IrPd2NiGe2 (P-4m2)

The starting structure is that of PdNiGe (P4/nmm), with 1/2 of the Ni replaced by Ir in one ordered arrangement.

PBE: plane-wave DFT (GPAW), gave the structure
PET-OMat-S: machine-learned potential, relaxed for itself

Computing times, on virtual CPUs of a shared server
Method | k-points | One run
PBE (GPAW) | 10×10×6 | 2.3 min on 6 CPUs
PET-OMat-S | n/a | under 1 s on 1 CPU
One run is the wall time to compute the 6-atom cell from scratch, at fixed geometry with those k-points, plus any analysis of its bands, orbitals and charges, which differs between methods.

The density of states is a broadened average over interpolated bands, and can be 20% or more from the value at the Fermi level itself. The properties listed below are for a state with no moment on Ni.

The crystal is tetragonal (P-4m2). Its primitive cell in fractional coordinates:
a, b, c = 3.727, 3.727, 6.432 Å; α, β, γ = 90°, 90°, 90°
Ni 0.5 0.5 0
Ge 0.5 0 0.248
Ge 0 0.5 0.752
Pd 0.5 0 0.6293
Pd 0 0.5 0.3707
Ir 0 0 0

At 0 K, PET-OMat-S finds no imaginary vibration in a supercell of 48 atoms.

Property | Method and value
Formation energy (eV/atom) | PBE gives −0.390, PET-OMat-S gives −0.388
Volume per atom (Å³) | PBE gives 14.89, PET-OMat-S gives 14.92
Bulk modulus (GPa) | PET-OMat-S gives 161
Density of states at E_F (states/eV per atom) | PBE gives 0.38

It has no band gap in PBE, and the states at the Fermi level are mainly Ni d, Pd d and Ir d.